Monoclinic Cd2HfSiO6 from first principles

This crystal was derived from CdSnO3 (Cm; itself made from Ga2O3 by substitution) by replacing Sn by Hf, then replacing 50% of the Hf by Si in an ordered pattern.

PBEsol: plane-wave DFT (VASP), gave the structure
G0W0@PBE: many-body GW (VASP), at the PBEsol geometry
MACE-MPA-0: machine-learned potential, relaxed for itself

Computing times, on virtual CPUs of a shared server
Method | k-points | One run
PBEsol (VASP) | 7×4×7 | not given
r2SCAN (Quantum ESPRESSO) | 7×4×7 | 2.9 min on 16 CPUs
HSE06@PBE (GPAW) | 4×2×4 | not given
G0W0@PBE (VASP) | 3×2×3 | not given
MACE-MPA-0 | n/a | under 1 s on 1 CPU
One run is the wall time to compute the 10-atom cell from scratch, at fixed geometry with those k-points, plus any analysis of its bands, orbitals and charges, which differs between methods.

A machine-learned potential finds that this structure, once disturbed, distorts and gains at least 102 meV per atom. The G0W0@PBE gap is rough, as its k-mesh is coarse.

Property | Method and value
Band gap (eV) | PBEsol gives 1.93, G0W0@PBE gives 3.28
Formation energy (eV/atom) | PBEsol gives −2.204, MACE-MPA-0 gives −2.239
Volume per atom (Å³) | PBEsol gives 11.02, MACE-MPA-0 gives 11.48
Harmonic-mean electron mass (m_e) | PBEsol gives 0.316
Mean electronic permittivity | PBEsol gives 4.98

In PBEsol the gap is nearly direct; the valence edge is mainly O p; the conduction edge is mainly Cd s and O s.

At 0 K, PBEsol finds it unstable against strain.

The crystal is monoclinic (Cm). Its primitive cell in extended XYZ format, in Å:
10
Lattice="0 3.0682 0 -0.9531 0 5.4618 6.4761 -1.5341 0.5862" pbc="T T T"
O 0.427 1.534 1.019
O 5.406 0 3.685
O 1.293 0 2.842
O 3.431 1.534 2.711
O 4.098 1.534 5.882
O 2.447 0 0.746
Cd 3.144 0 4.555
Cd -0.15 0 4.648
Si 1.993 1.534 1.823
Hf 5.526 1.534 2.327

Hf has 7 O at 1.96 to 2.50 Å; Cd has 7 O at 2.24 to 2.52 Å; Si has 6 O at 1.69 to 1.97 Å.